Relaxed structures: Si2CGe

In Si2CGe, one Ge atom in 8 was replaced by As or Sb. All runs used one cell of 32 atoms, in which the atoms and the lattice relaxed.

As substituting for Ge in Si2CGe (P-4m2), 1 in 8, relaxed in PBEsol (VASP):
{"group": "I-42m", "cell": {"a": 9.75, "c": 10.067}, "sites": [["As", "2a", 0, 0, 0], ["C", "16j", 0.0001, 0.2489, 0.249], ["Ge", "2b", 0, 0, 0.5], ["Ge", "4c", 0, 0.5, 0], ["Ge", "8i", 0.2497, 0.2497, 0.5007], ["Si", "8i", 0.125, 0.125, 0.348], ["Si", "8i", 0.1276, 0.1276, 0.8471], ["Si", "16j", 0.125, 0.3749, 0.6523]]}

Sb substituting for Ge in Si2CGe (P-4m2), 1 in 8, relaxed in PBEsol (VASP):
{"group": "I-42m", "cell": {"a": 9.794, "c": 10.148}, "sites": [["C", "16j", 0.0001, 0.2514, 0.7473], ["Ge", "2b", 0, 0, 0.5], ["Ge", "4c", 0, 0.5, 0], ["Ge", "8i", 0.25, 0.25, 0.5009], ["Sb", "2a", 0, 0, 0], ["Si", "8i", 0.1252, 0.1252, 0.3498], ["Si", "8i", 0.1336, 0.1336, 0.8374], ["Si", "16j", 0.1231, 0.3744, 0.151]]}
